PbGeHf2O6 (P4/mmm)

The starting structure is that of PbTiO3 (Pm-3m), with half of the Pb replaced by Ge and Ti replaced by Hf in one ordered arrangement.

PBEsol: plane-wave DFT (Quantum ESPRESSO), gave the structure
PBE0@PBE: hybrid DFT (GPAW), at the PBEsol geometry
SevenNet-l3i5: machine-learned potential, relaxed for itself
r2SCAN: meta-GGA DFT (VASP), at the PBEsol geometry

Computing times, on virtual CPUs of a shared server
Method | k-points | One run
PBEsol (Quantum ESPRESSO) | 6×6×3 | 2.2 min on 2 CPUs
r2SCAN (VASP) | 6×6×3 | not given
PBE0@PBE (GPAW) | 4×4×2 | not given
SevenNet-l3i5 | n/a | under 1 s on 1 CPU
One run is the wall time to compute the 10-atom cell from scratch, at fixed geometry with those k-points, plus any analysis of its bands, orbitals and charges, which differs between methods.

A machine-learned potential finds that this structure, once disturbed, distorts and gains at least 172 meV per atom. Spin-orbit coupling is left out of the properties listed below, though the crystal holds Pb.

{"space_group": "P4/mmm (No. 123)", "abc_angstrom": [4.091, 4.091, 8.18], "angles": [90, 90, 90], "sites": [["O", "4i", 0, 0.5, 0.2448], ["O", "1c", 0.5, 0.5, 0], ["O", "1d", 0.5, 0.5, 0.5], ["Ge", "1a", 0, 0, 0], ["Hf", "2h", 0.5, 0.5, 0.2466], ["Pb", "1b", 0, 0, 0.5]]}

Hf has 6 O at 2.02 to 2.07 Å.

Method | Band gap (eV) | Formation energy (eV/atom) | Volume per atom (Å³)
PBEsol | 1.84 | −2.409 | 13.69
PBE0@PBE | 3.84 | n/a | n/a
SevenNet-l3i5 | n/a | −2.353 | 14.04
r2SCAN | 2.25 | n/a | n/a

In PBEsol the gap is nearly direct; the valence edge is mainly O p; the conduction edge is mainly Ge p and Pb p.

At 0 K, SevenNet-l3i5 finds it unstable, with imaginary vibration at the zone centre (down to 214i cm⁻¹).